Relaxed structures: NbSe2

Biaxial strain was applied to NbSe2 in the (0001) plane. Positive strain is tensile. The atoms and the rest of the lattice relaxed, so that the only stress is the imposed one.

NbSe2 (R3m), relaxed in LDA (VASP):
{"group": "R3m", "cell": {"a": 3.405, "c": 18.526}, "sites": [["Nb", "3a", 0, 0, 0.001], ["Se", "3a", 0, 0, 0.577], ["Se", "3a", 0, 0, 0.7577]]}

NbSe2 (R3m), relaxed in BEEF-vdW (VASP):
{"group": "R3m", "cell": {"a": 3.484, "c": 20.196}, "sites": [["Nb", "3a", 0, 0, 0.0008], ["Se", "3a", 0, 0, 0.584], ["Se", "3a", 0, 0, 0.7508]]}

NbSe2 (R3m), -1% biaxial strain in the (0001) plane, relaxed in r2SCAN+D3(BJ) (our DFT code):
{"group": "R3m", "cell": {"a": 3.424, "c": 19.222}, "sites": [["Nb", "3a", 0, 0, 0.0009], ["Se", "3a", 0, 0, 0.5803], ["Se", "3a", 0, 0, 0.7544]]}

NbSe2 (R3m), -1% biaxial strain in the (0001) plane, relaxed in rVV10 (our DFT code):
{"group": "R3m", "cell": {"a": 3.471, "c": 19.384}, "sites": [["Nb", "3a", 0, 0, 0.0009], ["Se", "3a", 0, 0, 0.5794], ["Se", "3a", 0, 0, 0.7554]]}

NbSe2 (R3m), -1% biaxial strain in the (0001) plane, relaxed in LDA (VASP):
{"group": "R3m", "cell": {"a": 3.371, "c": 18.604}, "sites": [["Nb", "3a", 0, 0, 0.001], ["Se", "3a", 0, 0, 0.5766], ["Se", "3a", 0, 0, 0.7581]]}

NbSe2 (R3m), -1% biaxial strain in the (0001) plane, relaxed in BEEF-vdW (VASP):
{"group": "R3m", "cell": {"a": 3.449, "c": 20.195}, "sites": [["Nb", "3a", 0, 0, 0.9992], ["Se", "3a", 0, 0, 0.2486], ["Se", "3a", 0, 0, 0.4166]]}

NbSe2 (R3m), -0.5% biaxial strain in the (0001) plane, relaxed in r2SCAN+D3(BJ) (our DFT code):
{"group": "R3m", "cell": {"a": 3.441, "c": 19.189}, "sites": [["Nb", "3a", 0, 0, 0.0009], ["Se", "3a", 0, 0, 0.5805], ["Se", "3a", 0, 0, 0.7543]]}

NbSe2 (R3m), -0.5% biaxial strain in the (0001) plane, relaxed in rVV10 (our DFT code):
{"group": "R3m", "cell": {"a": 3.489, "c": 19.334}, "sites": [["Nb", "3a", 0, 0, 0.9991], ["Se", "3a", 0, 0, 0.2447], ["Se", "3a", 0, 0, 0.4205]]}

NbSe2 (R3m), -0.5% biaxial strain in the (0001) plane, relaxed in LDA (VASP):
{"group": "R3m", "cell": {"a": 3.388, "c": 18.566}, "sites": [["Nb", "3a", 0, 0, 0.999], ["Se", "3a", 0, 0, 0.2421], ["Se", "3a", 0, 0, 0.4232]]}

NbSe2 (R3m), -0.5% biaxial strain in the (0001) plane, relaxed in BEEF-vdW (VASP):
{"group": "R3m", "cell": {"a": 3.466, "c": 20.196}, "sites": [["Nb", "3a", 0, 0, 0.0008], ["Se", "3a", 0, 0, 0.5837], ["Se", "3a", 0, 0, 0.7511]]}

NbSe2 (R3m), +0.5% biaxial strain in the (0001) plane, relaxed in r2SCAN+D3(BJ) (our DFT code):
{"group": "R3m", "cell": {"a": 3.476, "c": 19.111}, "sites": [["Nb", "3a", 0, 0, 0.0009], ["Se", "3a", 0, 0, 0.5807], ["Se", "3a", 0, 0, 0.7541]]}

NbSe2 (R3m), +0.5% biaxial strain in the (0001) plane, relaxed in rVV10 (our DFT code):
{"group": "R3m", "cell": {"a": 3.524, "c": 19.233}, "sites": [["Nb", "3a", 0, 0, 0.9991], ["Se", "3a", 0, 0, 0.2449], ["Se", "3a", 0, 0, 0.4204]]}

NbSe2 (R3m), +0.5% biaxial strain in the (0001) plane, relaxed in LDA (VASP):
{"group": "R3m", "cell": {"a": 3.422, "c": 18.484}, "sites": [["Nb", "3a", 0, 0, 0.999], ["Se", "3a", 0, 0, 0.2424], ["Se", "3a", 0, 0, 0.4229]]}

NbSe2 (R3m), +0.5% biaxial strain in the (0001) plane, relaxed in BEEF-vdW (VASP):
{"group": "R3m", "cell": {"a": 3.501, "c": 20.194}, "sites": [["Nb", "3a", 0, 0, 0.0008], ["Se", "3a", 0, 0, 0.5843], ["Se", "3a", 0, 0, 0.7506]]}

NbSe2 (R3m), +1% biaxial strain in the (0001) plane, relaxed in r2SCAN+D3(BJ) (our DFT code):
{"group": "R3m", "cell": {"a": 3.493, "c": 19.067}, "sites": [["Nb", "3a", 0, 0, 0.0009], ["Se", "3a", 0, 0, 0.5808], ["Se", "3a", 0, 0, 0.754]]}

NbSe2 (R3m), +1% biaxial strain in the (0001) plane, relaxed in rVV10 (our DFT code):
{"group": "R3m", "cell": {"a": 3.541, "c": 19.182}, "sites": [["Nb", "3a", 0, 0, 0.999], ["Se", "3a", 0, 0, 0.245], ["Se", "3a", 0, 0, 0.4203]]}

NbSe2 (R3m), +1% biaxial strain in the (0001) plane, relaxed in LDA (VASP):
{"group": "R3m", "cell": {"a": 3.439, "c": 18.442}, "sites": [["Nb", "3a", 0, 0, 0.001], ["Se", "3a", 0, 0, 0.5773], ["Se", "3a", 0, 0, 0.7574]]}

NbSe2 (R3m), +1% biaxial strain in the (0001) plane, relaxed in BEEF-vdW (VASP):
{"group": "R3m", "cell": {"a": 3.518, "c": 20.191}, "sites": [["Nb", "3a", 0, 0, 0.0009], ["Se", "3a", 0, 0, 0.5845], ["Se", "3a", 0, 0, 0.7503]]}

NbSe2 (R3m), +1% biaxial strain in the (0001) plane, relaxed in HSE06+D3(BJ) (our DFT code):
{"group": "R3m", "cell": {"a": 3.419, "c": 18.254}, "sites": [["Nb", "3a", 0, 0, 0.999], ["Se", "3a", 0, 0, 0.2421], ["Se", "3a", 0, 0, 0.4232]]}

NbSe2 (R3m), +1% biaxial strain in the (0001) plane, relaxed in optB88-vdW (CP2K):
{"group": "R3m", "cell": {"a": 3.536, "c": 19.426}, "sites": [["Nb", "3a", 0, 0, 0.9991], ["Se", "3a", 0, 0, 0.2462], ["Se", "3a", 0, 0, 0.419]]}

NbSe2 (R3m), +1% biaxial strain in the (0001) plane, other dimensions held, relaxed in r2SCAN+D3(BJ) (our DFT code):
{"group": "R3m", "cell": {"a": 3.493, "c": 19.152}, "sites": [["Nb", "3a", 0, 0, 0.0009], ["Se", "3a", 0, 0, 0.5812], ["Se", "3a", 0, 0, 0.7536]]}

NbSe2 (R3m), +1% biaxial strain in the (0001) plane, other dimensions held, relaxed in rVV10 (our DFT code):
{"group": "R3m", "cell": {"a": 3.541, "c": 19.284}, "sites": [["Nb", "3a", 0, 0, 0.9991], ["Se", "3a", 0, 0, 0.2453], ["Se", "3a", 0, 0, 0.4199]]}

NbSe2 (R3m), +1% biaxial strain in the (0001) plane, other dimensions held, relaxed in LDA (VASP):
{"group": "R3m", "cell": {"a": 3.439, "c": 18.522}, "sites": [["Nb", "3a", 0, 0, 0.001], ["Se", "3a", 0, 0, 0.5776], ["Se", "3a", 0, 0, 0.7571]]}

NbSe2 (R3m), +1% biaxial strain in the (0001) plane, other dimensions held, relaxed in BEEF-vdW (VASP):
{"group": "R3m", "cell": {"a": 3.518, "c": 20.197}, "sites": [["Nb", "3a", 0, 0, 0.0009], ["Se", "3a", 0, 0, 0.5846], ["Se", "3a", 0, 0, 0.7503]]}
